Trigonal In2Al3P5 from first principles

In2Al3P5 was modelled from In2Al3Sb5 (R3m; itself made from AlSb by substitution) by replacing Sb by P.

The geometry is from PBE (GPAW, 550 eV cutoff) under symmetry constraints. Single-point runs followed with the hybrid HSE03 (VASP). Values from the machine-learned potential PET-OMat-S follow a separate relaxation.

Computing times, on virtual CPUs of a shared server
Method | k-points | One run
PBE (GPAW) | 8×8×2 | 4.2 min on 2 CPUs
HSE03 (VASP) | 4×4×1 | not given
PET-OMat-S | n/a | under 1 s on 1 CPU
One run is the wall time to compute the 10-atom cell from scratch, at fixed geometry with those k-points, plus any analysis of its bands, orbitals and charges, which differs between methods.

The formation energy's elemental references include orthorhombic P.

The crystal is trigonal (R3m). Its primitive cell in POSCAR format:
In2Al3P5
1.0
2.0081 3.4782 0
4.0163 0 0
-2.0082 -1.1594 -16.4274
Al In P
3 2 5
Direct
0.5999 0.5999 0.7997
0.7984 0.7984 0.3952
0.4016 0.4016 0.2046
0.0011 0.0011 0.0032
0.1995 0.1995 0.5986
0.648 0.648 0.944
0.2517 0.2517 0.7552
0.8465 0.8465 0.5395
0.45 0.45 0.3501
0.0533 0.0533 0.1598

Al has 4 P at 2.37 to 2.43 Å; In has 4 P at 2.51 to 2.57 Å.

At 0 K, PET-OMat-S finds no imaginary vibration in a supercell of 40 atoms.

Property | Method and value
Band gap (eV) | PBE gives 1.38, HSE03 gives 1.86
Formation energy (eV/atom) | PBE gives −0.457, PET-OMat-S gives −0.443
Volume per atom (Å³) | PBE gives 22.95, PET-OMat-S gives 22.95
Bulk modulus (GPa) | PET-OMat-S gives 72
Harmonic-mean electron mass (m_e) | PBE gives 0.371
Harmonic-mean hole mass (m_e) | PBE gives 0.28

In PBE the gap is indirect; the valence edge is mainly P p.